Relaxed structures: ZrTiAs2

Films of ZrTiAs2 with (11-20) faces were cut to different thicknesses. Each has the bulk's composition, and bare surfaces. Indices refer to the conventional cell of the ordered crystal (R3m). The in-plane lattice was held at the bulk's, and all atoms relaxed.

ZrTiAs2 (R3m), relaxed in PBEsol (VASP):
{"group": "R3m", "cell": {"a": 3.664, "c": 19.034}, "sites": [["As", "3a", 0, 0, 0.4169], ["As", "3a", 0, 0, 0.5747], ["Ti", "3a", 0, 0, 0.8231], ["Zr", "3a", 0, 0, 0.0001]]}

The (11-20) surface of ZrTiAs2 (R3m), 3.7 Å film, relaxed in r2SCAN (VASP):
8
Lattice="6.7325 -0.0111 0 -2.0312 6.0911 0 0 0 14.8323" pbc="T T F"
As 4.777 0.676 6.257
As -0.328 5.602 6.257
Zr 5.591 3.133 6.861
Ti 2.732 1.616 7.416
Ti 1.717 4.662 7.416
Zr 6.606 0.088 7.971
As 0.688 2.557 8.576
As 3.761 3.721 8.576

The (11-20) surface of ZrTiAs2 (R3m), 3.7 Å film, relaxed in PBEsol (VASP):
8
Lattice="6.6882 0.0001 0 -2.0078 6.021 0 0 0 14.8323" pbc="T T F"
As 4.745 0.66 6.255
As -0.315 5.556 6.255
Zr 5.559 3.108 6.85
Ti 2.717 1.603 7.416
Ti 1.713 4.613 7.416
Zr 6.563 0.098 7.982
As 0.689 2.546 8.577
As 3.741 3.671 8.577

The (11-20) surface of ZrTiAs2 (R3m), 5.5 Å film, relaxed in r2SCAN (VASP):
12
Lattice="6.7325 -0.0111 0 -2.0312 6.0911 0 0 0 16.6645" pbc="T T F"
As -0.364 5.534 6.212
As 4.867 0.551 6.378
Zr 5.648 3.077 6.717
Ti 2.665 1.557 6.969
Zr -0.001 0.072 8.332
As 0.847 2.639 8.332
As 3.656 3.628 8.332
Ti 1.451 5.317 8.332
Ti 2.665 1.557 9.696
Zr 5.648 3.077 9.947
As 4.867 0.551 10.287
As -0.364 5.534 10.453

The (11-20) surface of ZrTiAs2 (R3m), 5.5 Å film, relaxed in PBEsol (VASP):
12
Lattice="6.6882 0.0001 0 -2.0078 6.021 0 0 0 16.6645" pbc="T T F"
As -0.352 5.481 6.201
As 4.829 0.514 6.416
Zr 5.614 3.038 6.713
Ti 2.646 1.567 6.974
Zr 0.035 0.074 8.332
As 0.851 2.639 8.332
As 3.643 3.6 8.332
Ti 1.429 5.27 8.332
Ti 2.646 1.567 9.69
Zr 5.614 3.038 9.952
As 4.829 0.514 10.248
As -0.352 5.481 10.463

The (11-20) surface of ZrTiAs2 (R3m), 7.3 Å film, relaxed in r2SCAN (VASP):
16
Lattice="6.7325 -0.0111 0 -2.0312 6.0911 0 0 0 18.4968" pbc="T T F"
As -0.321 5.502 6.192
As 4.84 0.568 6.321
Zr 5.647 3.063 6.746
Ti 2.684 1.528 7.073
Zr 6.693 0.05 8.164
Ti 1.49 5.16 8.195
As 0.802 2.62 8.384
As 3.709 3.564 8.38
As 4.725 0.519 10.117
As -0.213 5.665 10.113
Ti 2.506 2.114 10.302
Zr 5.678 3.096 10.333
Ti 1.668 4.573 11.423
Zr 6.662 0.017 11.751
As 3.825 3.613 12.176
As 0.695 2.457 12.305

The (11-20) surface of ZrTiAs2 (R3m), 7.3 Å film, relaxed in PBEsol (VASP):
16
Lattice="6.6882 0.0001 0 -2.0078 6.021 0 0 0 18.4968" pbc="T T F"
As -0.297 5.446 6.205
As 4.786 0.541 6.396
Zr 5.615 3.028 6.783
Ti 2.643 1.567 7.045
Zr -0.006 0.062 8.191
Ti 1.486 5.084 8.209
As 0.82 2.594 8.405
As 3.678 3.534 8.411
As 4.682 0.523 10.086
As -0.184 5.604 10.092
Ti 2.49 2.073 10.288
Zr -1.01 3.072 10.306
Ti 1.64 4.577 11.452
Zr 6.618 0.018 11.714
As 3.783 3.552 12.101
As 0.707 2.435 12.292
